Monoclinic Nb4AsP3 from first principles

The starting structure is that of NbP (I4_1md), with 1/4 of the P replaced by As in one ordered arrangement.

Structure relaxed by PBE in the program Quantum ESPRESSO. Relaxed separately: the machine-learned potential PET-OMat-S.

Computing times, on virtual CPUs of a shared server
Method | k-points | One run
PBE (Quantum ESPRESSO) | 8×8×8 | 3.6 min on 8 CPUs
r2SCAN (VASP) | 8×8×8 | not given
PET-OMat-S | n/a | under 1 s on 1 CPU
One run is the wall time to compute the 8-atom cell from scratch, at fixed geometry with those k-points, plus any analysis of its bands, orbitals and charges, which differs between methods.

The density of states is a broadened average over interpolated bands, and can be 20% or more from the value at the Fermi level itself. The orbitals' densities at the program's own Fermi level add up to more than the PBE density of states. Two such values in three are over 10% too low, and some by half. The formation energy's elemental references include orthorhombic P.

data_Nb4AsP3
_symmetry_space_group_name_H-M 'C2'
_symmetry_Int_Tables_number 5
_cell_length_a 4.779
_cell_length_b 11.505
_cell_length_c 4.779
_cell_angle_alpha 90
_cell_angle_beta 90.45
_cell_angle_gamma 90
loop_
_atom_site_label
_atom_site_fract_x
_atom_site_fract_y
_atom_site_fract_z
P1 0.248 0.1676 0.248
P2 0 0.9185 0.5
As1 0 0.416 0
Nb1 0.2443 0.7476 0.2556
Nb2 0 0.0022 0
Nb3 0 0.5024 0.5

Property | Method and value
Formation energy (eV/atom) | PBE gives −0.939, PET-OMat-S gives −0.895
Volume per atom (Å³) | PBE gives 16.42, PET-OMat-S gives 16.60
Bulk modulus (GPa) | PET-OMat-S gives 178
Density of states at E_F (states/eV per atom) | PBE gives 0.13

It has no band gap in PBE, and the states at the Fermi level are mainly Nb d.

At 0 K, PET-OMat-S finds no imaginary vibration in a supercell of 64 atoms.